Crystal record: HfZrTi2Si4 (P-1)

This crystal was derived from ZrTiSi2 (P21/m; itself made from TiSi by substitution) by making a 2 + 2 superlattice of Zr and Hf (010) planes (on the ordered crystal's own axes).

How was it computed?
We optimised the atoms and lattice with plane-wave r2SCAN in our DFT code, keeping the symmetry. For comparison we relaxed it with the machine-learned potential PET-OMat-S.

Computing times, on virtual CPUs of a shared Intel Xeon (Granite Rapids) server
Method | k-points | One run
r2SCAN (our DFT code) | 6×4×4 | 3 min on 4 CPUs
r2SCAN (VASP) | 6×4×4 | not given
PET-OMat-S | n/a | 1.1 s on 1 CPU
One run is the wall time to compute the 16-atom cell from scratch, at fixed geometry with those k-points, plus any analysis of its bands, orbitals and charges, which differs between methods.

The density of states is a broadened average over interpolated bands, and can be 20% or more from the value at the Fermi level itself. The k-mesh alone can make changes of about 3% in the density of states, so its trend here is hardly resolved.

Where are the atoms?
data_HfZrTi2Si4
_symmetry_space_group_name_H-M 'P-1'
_symmetry_Int_Tables_number 2
_cell_length_a 5.148
_cell_length_b 6.759
_cell_length_c 7.401
_cell_angle_alpha 90
_cell_angle_beta 90
_cell_angle_gamma 88.96
loop_
_atom_site_label
_atom_site_fract_x
_atom_site_fract_y
_atom_site_fract_z
Si1 0.1375 0.4498 0.876
Si2 0.1351 0.4511 0.374
Si3 0.648 0.0355 0.1244
Si4 0.6492 0.036 0.6256
Ti1 0.1245 0.1755 0.1244
Ti2 0.126 0.176 0.6256
Hf1 0.371 0.6775 0.1246
Zr1 0.628 0.3228 0.3746

What does the calculation predict?
Property | Method and value
Formation energy (eV/atom) | r2SCAN gives −0.834, PET-OMat-S gives −0.801
Volume per atom (Å³) | r2SCAN gives 16.09, PET-OMat-S gives 16.28
Bulk modulus (GPa) | PET-OMat-S gives 145
Density of states within 0.4 eV of E_F (states/eV per atom) | r2SCAN gives 0.33

It has no band gap in r2SCAN.

What is known of its stability?
At 0 K, PET-OMat-S finds no imaginary vibration in a supercell of 64 atoms.